Relaxed structures: La5Ag

Biaxial strain was applied to La5Ag in the (110) plane. Positive strain is tensile. The atoms and the rest of the lattice relaxed, so that the only stress is the imposed one.

La5Ag (P4/mmm), relaxed in PBEsol (our DFT code):
{"group": "P4/mmm", "cell": {"a": 3.71, "c": 13.519}, "sites": [["Ag", "1d", 0.5, 0.5, 0.5], ["La", "1a", 0, 0, 0], ["La", "2g", 0, 0, 0.3615], ["La", "2h", 0.5, 0.5, 0.1832]]}

La5Ag (P4/mmm), relaxed in vdW-DF-cx (VASP):
{"group": "P4/mmm", "cell": {"a": 3.718, "c": 13.547}, "sites": [["Ag", "1d", 0.5, 0.5, 0.5], ["La", "1a", 0, 0, 0], ["La", "2g", 0, 0, 0.3613], ["La", "2h", 0.5, 0.5, 0.1836]]}

La5Ag (P4/mmm), relaxed in MS-B86bl (VASP):
{"group": "P4/mmm", "cell": {"a": 3.791, "c": 13.905}, "sites": [["Ag", "1d", 0.5, 0.5, 0.5], ["La", "1a", 0, 0, 0], ["La", "2g", 0, 0, 0.3648], ["La", "2h", 0.5, 0.5, 0.1833]]}

La5Ag (P4/mmm), relaxed in r2SCAN+rVV10 (our DFT code):
{"group": "P4/mmm", "cell": {"a": 3.783, "c": 13.606}, "sites": [["Ag", "1d", 0.5, 0.5, 0.5], ["La", "1a", 0, 0, 0], ["La", "2g", 0, 0, 0.3627], ["La", "2h", 0.5, 0.5, 0.1851]]}

La5Ag (P4/mmm), relaxed in HSE06 (our DFT code):
{"group": "P4/mmm", "cell": {"a": 3.838, "c": 14.312}, "sites": [["Ag", "1d", 0.5, 0.5, 0.5], ["La", "1a", 0, 0, 0], ["La", "2g", 0, 0, 0.3679], ["La", "2h", 0.5, 0.5, 0.1837]]}

La5Ag (P4/mmm), relaxed in HSE12s (our DFT code):
{"group": "P4/mmm", "cell": {"a": 3.825, "c": 14.733}, "sites": [["Ag", "1d", 0.5, 0.5, 0.5], ["La", "1a", 0, 0, 0], ["La", "2g", 0, 0, 0.3676], ["La", "2h", 0.5, 0.5, 0.1829]]}

La5Ag (P4/mmm), relaxed in optB88-vdW (CP2K):
{"group": "P4/mmm", "cell": {"a": 3.81, "c": 14.42}, "sites": [["Ag", "1d", 0.5, 0.5, 0.5], ["La", "1a", 0, 0, 0], ["La", "2g", 0, 0, 0.3648], ["La", "2h", 0.5, 0.5, 0.1837]]}

La5Ag (P4/mmm), +1% biaxial strain in the (110) plane, relaxed in r2SCAN (our DFT code):
{"group": "Cmmm", "cell": {"a": 5.339, "b": 5.45, "c": 13.946}, "sites": [["Ag", "2c", 0, 0.5, 0.5], ["La", "2a", 0, 0, 0], ["La", "4k", 0, 0, 0.3643], ["La", "4l", 0, 0.5, 0.1848]]}

La5Ag (P4/mmm), +1% biaxial strain in the (110) plane, relaxed in PBEsol (our DFT code):
{"group": "Cmmm", "cell": {"a": 5.199, "b": 5.299, "c": 13.654}, "sites": [["Ag", "2c", 0, 0.5, 0.5], ["La", "2a", 0, 0, 0], ["La", "4k", 0, 0, 0.3619], ["La", "4l", 0, 0.5, 0.1831]]}

La5Ag (P4/mmm), +1% biaxial strain in the (110) plane, relaxed in MS-B86bl (VASP):
{"group": "Cmmm", "cell": {"a": 5.308, "b": 5.415, "c": 14.045}, "sites": [["Ag", "2c", 0, 0.5, 0.5], ["La", "2a", 0, 0, 0], ["La", "4k", 0, 0, 0.3653], ["La", "4l", 0, 0.5, 0.1833]]}

La5Ag (P4/mmm), +1% biaxial strain in the (110) plane, relaxed in r2SCAN+rVV10 (our DFT code):
{"group": "Cmmm", "cell": {"a": 5.296, "b": 5.403, "c": 13.744}, "sites": [["Ag", "2c", 0, 0.5, 0.5], ["La", "2a", 0, 0, 0], ["La", "4k", 0, 0, 0.3632], ["La", "4l", 0, 0.5, 0.185]]}

La5Ag (P4/mmm), +1% biaxial strain in the (110) plane, relaxed in HSE06 (our DFT code):
{"group": "Cmmm", "cell": {"a": 5.372, "b": 5.481, "c": 14.465}, "sites": [["Ag", "2c", 0, 0.5, 0.5], ["La", "2a", 0, 0, 0], ["La", "4k", 0, 0, 0.3683], ["La", "4l", 0, 0.5, 0.1835]]}

La5Ag (P4/mmm), +1% biaxial strain in the (110) plane, relaxed in HSE12s (our DFT code):
{"group": "Cmmm", "cell": {"a": 5.355, "b": 5.463, "c": 14.876}, "sites": [["Ag", "2c", 0, 0.5, 0.5], ["La", "2a", 0, 0, 0], ["La", "4k", 0, 0, 0.3678], ["La", "4l", 0, 0.5, 0.1827]]}

La5Ag (P4/mmm), +2% biaxial strain in the (110) plane, relaxed in r2SCAN (our DFT code):
{"group": "Cmmm", "cell": {"a": 5.284, "b": 5.504, "c": 14.084}, "sites": [["Ag", "2c", 0, 0.5, 0.5], ["La", "2a", 0, 0, 0], ["La", "4k", 0, 0, 0.3648], ["La", "4l", 0, 0.5, 0.1847]]}

La5Ag (P4/mmm), +2% biaxial strain in the (110) plane, relaxed in PBEsol (our DFT code):
{"group": "Cmmm", "cell": {"a": 5.153, "b": 5.351, "c": 13.789}, "sites": [["Ag", "2c", 0, 0.5, 0.5], ["La", "2a", 0, 0, 0], ["La", "4k", 0, 0, 0.3622], ["La", "4l", 0, 0.5, 0.1829]]}

La5Ag (P4/mmm), +2% biaxial strain in the (110) plane, relaxed in MS-B86bl (VASP):
{"group": "Cmmm", "cell": {"a": 5.258, "b": 5.468, "c": 14.184}, "sites": [["Ag", "2c", 0, 0.5, 0.5], ["La", "2a", 0, 0, 0], ["La", "4k", 0, 0, 0.3657], ["La", "4l", 0, 0.5, 0.1832]]}

La5Ag (P4/mmm), +2% biaxial strain in the (110) plane, relaxed in r2SCAN+rVV10 (our DFT code):
{"group": "Cmmm", "cell": {"a": 5.243, "b": 5.457, "c": 13.88}, "sites": [["Ag", "2c", 0, 0.5, 0.5], ["La", "2a", 0, 0, 0], ["La", "4k", 0, 0, 0.3636], ["La", "4l", 0, 0.5, 0.1849]]}

La5Ag (P4/mmm), +2% biaxial strain in the (110) plane, relaxed in HSE06 (our DFT code):
{"group": "Cmmm", "cell": {"a": 5.318, "b": 5.535, "c": 14.608}, "sites": [["Ag", "2c", 0, 0.5, 0.5], ["La", "2a", 0, 0, 0], ["La", "4k", 0, 0, 0.3682], ["La", "4l", 0, 0.5, 0.1831]]}

La5Ag (P4/mmm), +2% biaxial strain in the (110) plane, relaxed in HSE12s (our DFT code):
{"group": "Cmmm", "cell": {"a": 5.304, "b": 5.518, "c": 15.023}, "sites": [["Ag", "2c", 0, 0.5, 0.5], ["La", "2a", 0, 0, 0], ["La", "4k", 0, 0, 0.368], ["La", "4l", 0, 0.5, 0.1826]]}

La5Ag (P4/mmm), +3% biaxial strain in the (110) plane, relaxed in r2SCAN (our DFT code):
{"group": "Cmmm", "cell": {"a": 5.232, "b": 5.558, "c": 14.222}, "sites": [["Ag", "2c", 0, 0.5, 0.5], ["La", "2a", 0, 0, 0], ["La", "4k", 0, 0, 0.3651], ["La", "4l", 0, 0.5, 0.1846]]}

La5Ag (P4/mmm), +3% biaxial strain in the (110) plane, relaxed in PBEsol (our DFT code):
{"group": "Cmmm", "cell": {"a": 5.108, "b": 5.404, "c": 13.924}, "sites": [["Ag", "2c", 0, 0.5, 0.5], ["La", "2a", 0, 0, 0], ["La", "4k", 0, 0, 0.3625], ["La", "4l", 0, 0.5, 0.1828]]}

La5Ag (P4/mmm), +3% biaxial strain in the (110) plane, relaxed in vdW-DF-cx (VASP):
{"group": "Cmmm", "cell": {"a": 5.115, "b": 5.417, "c": 13.955}, "sites": [["Ag", "2c", 0, 0.5, 0.5], ["La", "2a", 0, 0, 0], ["La", "4k", 0, 0, 0.3622], ["La", "4l", 0, 0.5, 0.1835]]}

La5Ag (P4/mmm), +3% biaxial strain in the (110) plane, relaxed in MS-B86bl (VASP):
{"group": "Cmmm", "cell": {"a": 5.211, "b": 5.522, "c": 14.323}, "sites": [["Ag", "2c", 0, 0.5, 0.5], ["La", "2a", 0, 0, 0], ["La", "4k", 0, 0, 0.3661], ["La", "4l", 0, 0.5, 0.183]]}

La5Ag (P4/mmm), +3% biaxial strain in the (110) plane, relaxed in r2SCAN+rVV10 (our DFT code):
{"group": "Cmmm", "cell": {"a": 5.192, "b": 5.51, "c": 14.016}, "sites": [["Ag", "2c", 0, 0.5, 0.5], ["La", "2a", 0, 0, 0], ["La", "4k", 0, 0, 0.364], ["La", "4l", 0, 0.5, 0.1847]]}

La5Ag (P4/mmm), +3% biaxial strain in the (110) plane, relaxed in HSE06 (our DFT code):
{"group": "Cmmm", "cell": {"a": 5.268, "b": 5.589, "c": 14.752}, "sites": [["Ag", "2c", 0, 0.5, 0.5], ["La", "2a", 0, 0, 0], ["La", "4k", 0, 0, 0.3681], ["La", "4l", 0, 0.5, 0.1827]]}

La5Ag (P4/mmm), +3% biaxial strain in the (110) plane, relaxed in HSE12s (our DFT code):
{"group": "Cmmm", "cell": {"a": 5.255, "b": 5.572, "c": 15.17}, "sites": [["Ag", "2c", 0, 0.5, 0.5], ["La", "2a", 0, 0, 0], ["La", "4k", 0, 0, 0.3682], ["La", "4l", 0, 0.5, 0.1825]]}

La5Ag (P4/mmm), +3% biaxial strain in the (110) plane, relaxed in optB88-vdW (CP2K):
{"group": "Cmmm", "cell": {"a": 5.218, "b": 5.55, "c": 14.85}, "sites": [["Ag", "2c", 0, 0.5, 0.5], ["La", "2a", 0, 0, 0], ["La", "4k", 0, 0, 0.3656], ["La", "4l", 0, 0.5, 0.1838]]}

La5Ag (P4/mmm), +3% biaxial strain in the (110) plane, other dimensions held, relaxed in r2SCAN (our DFT code):
{"group": "Cmmm", "cell": {"a": 5.396, "b": 5.558, "c": 14.222}, "sites": [["Ag", "2c", 0, 0.5, 0.5], ["La", "2a", 0, 0, 0], ["La", "4k", 0, 0, 0.3672], ["La", "4l", 0, 0.5, 0.1852]]}

La5Ag (P4/mmm), +3% biaxial strain in the (110) plane, other dimensions held, relaxed in PBEsol (our DFT code):
{"group": "Cmmm", "cell": {"a": 5.246, "b": 5.404, "c": 13.924}, "sites": [["Ag", "2c", 0, 0.5, 0.5], ["La", "2a", 0, 0, 0], ["La", "4k", 0, 0, 0.3644], ["La", "4l", 0, 0.5, 0.1835]]}

La5Ag (P4/mmm), +3% biaxial strain in the (110) plane, other dimensions held, relaxed in MS-B86bl (VASP):
{"group": "Cmmm", "cell": {"a": 5.361, "b": 5.522, "c": 14.323}, "sites": [["Ag", "2c", 0, 0.5, 0.5], ["La", "2a", 0, 0, 0], ["La", "4k", 0, 0, 0.3681], ["La", "4l", 0, 0.5, 0.1838]]}

La5Ag (P4/mmm), +3% biaxial strain in the (110) plane, other dimensions held, relaxed in r2SCAN+rVV10 (our DFT code):
{"group": "Cmmm", "cell": {"a": 5.35, "b": 5.51, "c": 14.016}, "sites": [["Ag", "2c", 0, 0.5, 0.5], ["La", "2a", 0, 0, 0], ["La", "4k", 0, 0, 0.3658], ["La", "4l", 0, 0.5, 0.1853]]}

La5Ag (P4/mmm), +3% biaxial strain in the (110) plane, other dimensions held, relaxed in HSE06 (our DFT code):
{"group": "Cmmm", "cell": {"a": 5.426, "b": 5.589, "c": 14.752}, "sites": [["Ag", "2c", 0, 0.5, 0.5], ["La", "2a", 0, 0, 0], ["La", "4k", 0, 0, 0.37], ["La", "4l", 0, 0.5, 0.1832]]}

La5Ag (P4/mmm), +3% biaxial strain in the (110) plane, other dimensions held, relaxed in HSE12s (our DFT code):
{"group": "Cmmm", "cell": {"a": 5.409, "b": 5.572, "c": 15.17}, "sites": [["Ag", "2c", 0, 0.5, 0.5], ["La", "2a", 0, 0, 0], ["La", "4k", 0, 0, 0.3694], ["La", "4l", 0, 0.5, 0.1828]]}
